Relaxed structures: WCrSi4

In WCrSi4, one Cr atom in 6 was replaced by Mn or Co. All runs used one cell of 36 atoms, in which the atoms and the lattice relaxed.

Mn substituting for Cr in WCrSi4 (C2/m), 1 in 6, spin-polarized, relaxed in PBEsol:
{"group": "C2/m", "cell": {"a": 12.104, "b": 9.433, "c": 8.267, "beta": 107.09}, "sites": [["Cr", "2d", 0, 0.5, 0.5], ["Cr", "4g", 0, 0.3337, 0], ["Cr", "4h", 0, 0.166, 0.5], ["Mn", "2a", 0, 0, 0], ["Si", "4i", 0.0797, 0.5, 0.2445], ["Si", "4i", 0.0798, 0, 0.7431], ["Si", "4i", 0.1611, 0, 0.4973], ["Si", "4i", 0.1616, 0.5, 0.998], ["Si", "8j", 0.0796, 0.1673, 0.2442], ["Si", "8j", 0.0797, 0.3335, 0.7443], ["Si", "8j", 0.1612, 0.1673, 0.9978], ["Si", "8j", 0.1614, 0.3335, 0.4981], ["W", "4i", 0.2489, 0, 0.2491], ["W", "8j", 0.2498, 0.1665, 0.7502]]}

Co substituting for Cr in WCrSi4 (C2/m), 1 in 6, relaxed in PBEsol:
{"group": "C2/m", "cell": {"a": 12.081, "b": 9.48, "c": 8.264, "beta": 107.26}, "sites": [["Co", "2a", 0, 0, 0], ["Cr", "2d", 0, 0.5, 0.5], ["Cr", "4g", 0, 0.34, 0], ["Cr", "4h", 0, 0.1665, 0.5], ["Si", "4i", 0.0798, 0.5, 0.2447], ["Si", "4i", 0.0799, 0, 0.7397], ["Si", "4i", 0.1608, 0, 0.4957], ["Si", "4i", 0.1627, 0.5, 0.9979], ["Si", "8j", 0.0788, 0.1693, 0.2423], ["Si", "8j", 0.0797, 0.3346, 0.7449], ["Si", "8j", 0.1598, 0.169, 0.9976], ["Si", "8j", 0.1616, 0.3336, 0.4982], ["W", "4i", 0.2479, 0, 0.249], ["W", "8j", 0.249, 0.1664, 0.75]]}
